Triclinic CsCoMo2O8 from first principles

The starting structure is that of CsFeMo2O8 (P-3), with Fe replaced by Co.

VASP relaxed the atoms and the lattice in PBE+U, with PBE PAW potentials (O, Co, Mo_pv, Cs_sv), a 520 eV cutoff, Gaussian smearing of 0.05 eV, U = 3.32 eV on Co d, U = 4.38 eV on Mo d and 4×3×2 k-points along the computed cell's own vectors. r2SCAN was run once at that geometry, with no U, from the same starting spins. The spins are collinear and spin–orbit coupling is left out, so no moment has an orbital part. An atom's moment is the part within a sphere round it, so the atoms' moments needn't add up to the cell's. In a test, such moments on V to Ni lay typically 0.2 to 0.4 μB from measured ordered moments. In a test, a search of spin orders like the one below ended with antiparallel spins for three in four known antiferromagnets, and with parallel ones for seven in eight ferromagnets.

Computing times, on virtual CPUs of a shared server
Method | k-points | Work | Runs | Total CPU time
PBE+U (VASP) | 4×3×2 | 1 cell of 24 atoms, relaxed | 22 | 24 h
r2SCAN (VASP) | 4×3×2 | 1 cell of 24 atoms, fixed geometry | 1 | 7.2 h
A total includes any relaxation, mostly from another method's geometry, and further runs for band edges, spin states, other properties or references, whose cells and meshes can differ.

The PBE+U formation energy is against the pure elements, each relaxed by the same method but with no U on Co or Mo. It includes the fitted corrections of Wang et al. (2021) that the Materials Project uses: −0.687 eV for each O, −1.638 eV for each Co and −3.202 eV for each Mo. In a test on known compounds, such values lay typically 0.05 eV per atom from measured enthalpies, and over 0.18 in one case of ten. It doesn't show whether the crystal is stable against other compounds.

The crystal is triclinic (P-1). Its 24-atom cell in JSON:
{"lattice_angstrom": [[-5.6466, -0.0226, -0.0084], [-0.0125, 0.0875, -8.4768], [-0.0391, -9.6892, 0.1015]], "species": ["O", "O", "O", "O", "O", "O", "O", "O", "O", "O", "O", "O", "O", "O", "O", "O", "Co", "Co", "Mo", "Mo", "Mo", "Mo", "Cs", "Cs"], "fractional": [[0.0013, 0.5957, 0.6657], [0.4987, 0.4043, 0.8343], [0.0554, 0.8646, 0.8451], [0.7097, 0.8584, 0.6149], [0.2189, 0.8638, 0.5531], [0.4446, 0.1354, 0.6549], [0.7903, 0.1416, 0.8851], [0.2811, 0.1362, 0.9469], [0.5013, 0.5957, 0.1657], [0.9987, 0.4043, 0.3343], [0.5554, 0.8646, 0.3451], [0.2097, 0.8584, 0.1149], [0.7189, 0.8638, 0.0531], [0.9446, 0.1354, 0.1549], [0.2903, 0.1416, 0.3851], [0.7811, 0.1362, 0.4469], [0.0, 0.0, 0.0], [0.5, 0.0, 0.5], [0.996, 0.7997, 0.6687], [0.504, 0.2003, 0.8313], [0.496, 0.7997, 0.1687], [0.004, 0.2003, 0.3313], [0.0, 0.5, 0.0], [0.5, 0.5, 0.5]]}

Spin moments in μB, in the same order of atoms:
PBE+U: 0.01 −0.01 0.13 −0.05 −0.06 −0.13 0.05 0.06 −0.01 0.01 −0.13 0.05 0.06 0.13 −0.05 −0.06 3.14 −3.14 −0.02 0.02 0.02 −0.02 0.00 0.00
r2SCAN: 0.01 −0.01 0.15 −0.05 −0.06 −0.15 0.05 0.06 −0.01 0.01 −0.15 0.05 0.06 0.15 −0.05 −0.06 3.09 −3.09 −0.02 0.02 0.02 −0.02 0.00 0.00

Net spin moment of the 24-atom cell: PBE+U gives 0.00 μB, r2SCAN gives 0.00 μB
Formation energy: PBE+U gives −1.961 eV/atom
Volume: PBE+U gives 19.32 Å³ per atom

In PBE+U the state given has antiparallel spins that cancel, and a gap at the computed k-points. Its spins started with sizes of 4 μB on Co. The cell was doubled to hold this order. The crystal was first relaxed from a start with parallel spins, and two other patterns of signs were then tried at that geometry. The lower lay 18 meV per atom of Co below the first state, so it was relaxed in its turn and is the one given. The first had parallel spins, with a net moment of 8.00 μB for this cell. An order that wasn't tried may lie lower. The same was done from low starting moments on Co, which ended 9 meV per atom higher, with no moment on Co. The relaxation kept the symmetry of the atoms and their starting spins. Any distortions of under 0.02 Å were then averaged out. The crystal started in the space group P-3 and ended in P-1. That change may belong to this one state at 0 K, and need not be seen in a sample.